Relaxed structures: KBi2

Biaxial strain was applied to KBi2 in the (001) plane. Positive strain is tensile. The atoms and the rest of the lattice relaxed, so that the only stress is the imposed one.

KBi2 (Fd-3m), relaxed in PBE+D3(BJ) (VASP):
{"group": "Fd-3m", "origin": 2, "cell": {"a": 9.465}, "sites": [["Bi", "16c", 0, 0, 0], ["K", "8b", 0.125, 0.125, 0.625]]}

KBi2 (Fd-3m), +1.2% biaxial strain in the (001) plane, relaxed in r2SCAN (our DFT code) (doubtful: the k-mesh, or the interpolation on it, may be too coarse):
{"group": "I4_1/amd", "origin": 2, "cell": {"a": 6.828, "c": 9.313}, "sites": [["Bi", "8c", 0, 0, 0], ["K", "4b", 0, 0.25, 0.375]]}

KBi2 (Fd-3m), +1.2% biaxial strain in the (001) plane, relaxed in PBEsol (our DFT code) (doubtful: the k-mesh, or the interpolation on it, may be too coarse):
{"group": "I4_1/amd", "origin": 2, "cell": {"a": 6.762, "c": 9.243}, "sites": [["Bi", "8c", 0, 0, 0], ["K", "4b", 0, 0.25, 0.375]]}

KBi2 (Fd-3m), +1.2% biaxial strain in the (001) plane, relaxed in PBE+D3(BJ) (VASP) (doubtful: the k-mesh, or the interpolation on it, may be too coarse):
{"group": "I4_1/amd", "origin": 2, "cell": {"a": 6.773, "c": 9.259}, "sites": [["Bi", "8c", 0, 0, 0], ["K", "4b", 0, 0.25, 0.375]]}

KBi2 (Fd-3m), +2.4% biaxial strain in the (001) plane, relaxed in r2SCAN (our DFT code) (doubtful: the k-mesh, or the interpolation on it, may be too coarse):
{"group": "I4_1/amd", "origin": 2, "cell": {"a": 6.909, "c": 9.18}, "sites": [["Bi", "8c", 0, 0, 0], ["K", "4b", 0, 0.25, 0.375]]}

KBi2 (Fd-3m), +2.4% biaxial strain in the (001) plane, relaxed in PBEsol (our DFT code) (doubtful: the k-mesh, or the interpolation on it, may be too coarse):
{"group": "I4_1/amd", "origin": 2, "cell": {"a": 6.842, "c": 9.107}, "sites": [["Bi", "8c", 0, 0, 0], ["K", "4b", 0, 0.25, 0.375]]}

KBi2 (Fd-3m), +2.4% biaxial strain in the (001) plane, relaxed in PBE+D3(BJ) (VASP) (doubtful: the k-mesh, or the interpolation on it, may be too coarse):
{"group": "I4_1/amd", "origin": 2, "cell": {"a": 6.853, "c": 9.124}, "sites": [["Bi", "8c", 0, 0, 0], ["K", "4b", 0, 0.25, 0.375]]}

KBi2 (Fd-3m), +3.6% biaxial strain in the (001) plane, relaxed in r2SCAN (our DFT code) (doubtful: the k-mesh, or the interpolation on it, may be too coarse):
{"group": "I4_1/amd", "origin": 2, "cell": {"a": 6.99, "c": 9.078}, "sites": [["Bi", "8c", 0, 0, 0], ["K", "4b", 0, 0.25, 0.375]]}

KBi2 (Fd-3m), +3.6% biaxial strain in the (001) plane, relaxed in PBEsol (our DFT code) (doubtful: the k-mesh, or the interpolation on it, may be too coarse):
{"group": "I4_1/amd", "origin": 2, "cell": {"a": 6.922, "c": 9.001}, "sites": [["Bi", "8c", 0, 0, 0], ["K", "4b", 0, 0.25, 0.375]]}

KBi2 (Fd-3m), +3.6% biaxial strain in the (001) plane, relaxed in PBE+D3(BJ) (VASP) (doubtful: the k-mesh, or the interpolation on it, may be too coarse):
{"group": "I4_1/amd", "origin": 2, "cell": {"a": 6.934, "c": 9.019}, "sites": [["Bi", "8c", 0, 0, 0], ["K", "4b", 0, 0.25, 0.375]]}

KBi2 (Fd-3m), +3.6% biaxial strain in the (001) plane, other dimensions held, relaxed in r2SCAN (our DFT code):
{"group": "I4_1/amd", "origin": 2, "cell": {"a": 6.99, "c": 9.541}, "sites": [["Bi", "8c", 0, 0, 0], ["K", "4b", 0, 0.25, 0.375]]}

KBi2 (Fd-3m), +3.6% biaxial strain in the (001) plane, other dimensions held, relaxed in PBEsol (our DFT code):
{"group": "I4_1/amd", "origin": 2, "cell": {"a": 6.922, "c": 9.449}, "sites": [["Bi", "8c", 0, 0, 0], ["K", "4b", 0, 0.25, 0.375]]}

KBi2 (Fd-3m), +3.6% biaxial strain in the (001) plane, other dimensions held, relaxed in PBE+D3(BJ) (VASP):
{"group": "I4_1/amd", "origin": 2, "cell": {"a": 6.934, "c": 9.465}, "sites": [["Bi", "8c", 0, 0, 0], ["K", "4b", 0, 0.25, 0.375]]}
